Relaxed structures: Cd4Se3S

In Cd4Se3S, one Cd atom in 16 was replaced by Al, Ga or In. All runs used one cell of 32 atoms, in which the atoms and the lattice relaxed.

Al substituting for Cd in Cd4Se3S (P-43m), 1 in 16, relaxed in r2SCAN (VASP):
{"group": "R3m", "cell": {"a": 17.169, "c": 10.493}, "sites": [["Al", "3a", 0, 0, 0.006], ["Cd", "9b", 0.084, 0.1681, 0.6656], ["Cd", "9b", 0.1632, 0.0816, 0.3267], ["Cd", "9b", 0.1667, 0.3335, 0.3398], ["Cd", "18c", 0.0877, 0.4153, 0.6661], ["S", "3a", 0, 0, 0.2249], ["S", "9b", 0.0019, 0.501, 0.2517], ["Se", "9b", 0.0764, 0.1529, 0.9248], ["Se", "9b", 0.1664, 0.0832, 0.5803], ["Se", "18c", 0.0823, 0.4146, 0.9176]]}

Al substituting for Cd in Cd4Se3S (P-43m), 1 in 16, relaxed in PBEsol (VASP):
{"group": "R3m", "cell": {"a": 17.035, "c": 10.412}, "sites": [["Al", "3a", 0, 0, 0.0062], ["Cd", "9b", 0.0841, 0.1682, 0.6652], ["Cd", "9b", 0.1632, 0.0816, 0.3267], ["Cd", "9b", 0.1667, 0.3335, 0.3399], ["Cd", "18c", 0.0878, 0.4153, 0.6662], ["S", "3a", 0, 0, 0.2275], ["S", "9b", 0.0019, 0.5009, 0.2515], ["Se", "9b", 0.0772, 0.1544, 0.9239], ["Se", "9b", 0.1665, 0.0832, 0.5804], ["Se", "18c", 0.0823, 0.4147, 0.9178]]}

Ga substituting for Cd in Cd4Se3S (P-43m), 1 in 16, relaxed in r2SCAN (VASP):
{"group": "R3m", "cell": {"a": 17.172, "c": 10.502}, "sites": [["Cd", "9b", 0.0844, 0.1689, 0.6655], ["Cd", "9b", 0.1627, 0.0813, 0.328], ["Cd", "9b", 0.1667, 0.3334, 0.3394], ["Cd", "18c", 0.0871, 0.4152, 0.6658], ["Ga", "3a", 0, 0, 0.0052], ["S", "3a", 0, 0, 0.23], ["S", "9b", 0.0013, 0.5006, 0.2511], ["Se", "9b", 0.0778, 0.1556, 0.9232], ["Se", "9b", 0.1663, 0.0832, 0.5813], ["Se", "18c", 0.0827, 0.4152, 0.9174]]}

Ga substituting for Cd in Cd4Se3S (P-43m), 1 in 16, relaxed in PBEsol (VASP):
{"group": "R3m", "cell": {"a": 17.038, "c": 10.419}, "sites": [["Cd", "9b", 0.0844, 0.1689, 0.6653], ["Cd", "9b", 0.1627, 0.0814, 0.3278], ["Cd", "9b", 0.1667, 0.3334, 0.3395], ["Cd", "18c", 0.0873, 0.4151, 0.6658], ["Ga", "3a", 0, 0, 0.0054], ["S", "3a", 0, 0, 0.2316], ["S", "9b", 0.0014, 0.5007, 0.251], ["Se", "9b", 0.0783, 0.1565, 0.9227], ["Se", "9b", 0.1664, 0.0832, 0.5812], ["Se", "18c", 0.0827, 0.4151, 0.9175]]}

In substituting for Cd in Cd4Se3S (P-43m), 1 in 16, relaxed in r2SCAN (VASP):
{"group": "R3m", "cell": {"a": 17.243, "c": 10.557}, "sites": [["Cd", "9b", 0.0001, 0.5, 0.0059], ["Cd", "9b", 0.0852, 0.1705, 0.6621], ["Cd", "9b", 0.1643, 0.0821, 0.332], ["Cd", "18c", 0.0848, 0.4127, 0.6658], ["In", "3a", 0, 0, 0.0053], ["S", "3a", 0, 0, 0.2471], ["S", "9b", 0.0002, 0.5001, 0.2498], ["Se", "9b", 0.083, 0.1659, 0.9175], ["Se", "9b", 0.1667, 0.0833, 0.5835], ["Se", "18c", 0.0833, 0.4165, 0.9168]]}

In substituting for Cd in Cd4Se3S (P-43m), 1 in 16, relaxed in PBEsol (VASP):
{"group": "R3m", "cell": {"a": 17.108, "c": 10.473}, "sites": [["Cd", "9b", 0.0001, 0.5, 0.0059], ["Cd", "9b", 0.0852, 0.1704, 0.6621], ["Cd", "9b", 0.1642, 0.0821, 0.3318], ["Cd", "18c", 0.0849, 0.4125, 0.6658], ["In", "3a", 0, 0, 0.005], ["S", "3a", 0, 0, 0.2478], ["S", "9b", 0.0004, 0.5002, 0.2497], ["Se", "9b", 0.0833, 0.1666, 0.9174], ["Se", "9b", 0.1667, 0.0834, 0.5834], ["Se", "18c", 0.0832, 0.4165, 0.9169]]}
